Relaxed structures: Ni8Cu

In Ni8Cu, a fraction x of the Ni atoms was replaced by Pt. Every composition used one cell of 9 atoms with 8 of these sites, and the atoms and the lattice relaxed.

Ni8Cu (I4/mmm), spin-polarized, relaxed in PBEsol (Quantum ESPRESSO):
{"group": "I4/mmm", "cell": {"a": 7.369, "c": 3.47}, "sites": [["Cu", "2a", 0, 0, 0], ["Ni", "8h", 0.1684, 0.1684, 0.5], ["Ni", "8i", 0, 0.3347, 0]]}

Ni7PtCu (Fmm2), spin-polarized, relaxed in PBEsol (Quantum ESPRESSO):
{"group": "Fmm2", "cell": {"a": 3.535, "b": 10.636, "c": 10.585}, "sites": [["Cu", "4a", 0, 0, 0.005], ["Ni", "4a", 0, 0, 0.6636], ["Ni", "8c", 0, 0.1702, 0.1651], ["Ni", "8c", 0, 0.1705, 0.5018], ["Ni", "8c", 0, 0.1716, 0.8327], ["Pt", "4a", 0, 0, 0.3323]]}

NiPt7Cu (Imm2), relaxed in PBEsol (Quantum ESPRESSO):
{"group": "Imm2", "cell": {"a": 3.822, "b": 8.179, "c": 8.155}, "sites": [["Cu", "2a", 0, 0, 0.0031], ["Ni", "2a", 0, 0, 0.3299], ["Pt", "2a", 0, 0, 0.6663], ["Pt", "4d", 0, 0.3332, 0.9967], ["Pt", "4d", 0, 0.3337, 0.3367], ["Pt", "4d", 0, 0.34, 0.667]]}
